Relaxed structures: SnTi2O6

In SnTi2O6, one Ti atom in 8 was replaced by Sb, Yb or Bi. All runs used one cell of 36 atoms, in which the atoms and the lattice relaxed.

Sb substituting for Ti in SnTi2O6 (C2), 1 in 8, spin-polarized, relaxed in PBEsol:
36
Lattice="-0.0426 5.5124 6.1675 0.0288 -5.4619 6.1214 9.9446 -0.0632 -0.013" pbc="T T T"
O 4.272 -0.923 1.677
O 6.472 1.274 2.262
O 1.453 -1.368 2.399
Sn 5.018 0.248 3.049
Sn 0.038 -2.496 3.119
O 3.629 1.467 3.709
O 8.599 -1.423 3.855
O 0.771 -3.676 4.48
O 5.751 -0.861 4.47
O 0.389 1.821 4.595
Ti 2.338 -4.282 5.139
Ti 7.318 -1.461 5.127
Sb 2.223 1.283 5.097
Ti 7.239 3.983 5.082
O 7.127 -3.154 5.71
O 2.057 -0.531 5.775
O 7.115 2.311 5.75
O 2.11 5.003 5.825
O 7.794 5.062 6.429
O 2.856 -3.222 6.52
O 7.825 -0.414 6.525
O 2.761 2.269 6.706
Ti 7.7 -4.242 7.046
Ti 7.635 1.269 7.146
Ti 2.66 -1.549 7.174
Ti 2.639 4.008 7.248
O 9.278 -3.633 7.674
O 4.215 -0.87 7.763
O 9.186 1.881 7.839
O 6.35 1.326 8.415
O 1.464 -1.492 8.524
Sn 9.878 -2.556 9.18
Sn 4.946 0.234 9.19
O 8.466 -1.399 9.851
O 3.545 1.302 10.008
O 5.673 -0.904 10.587
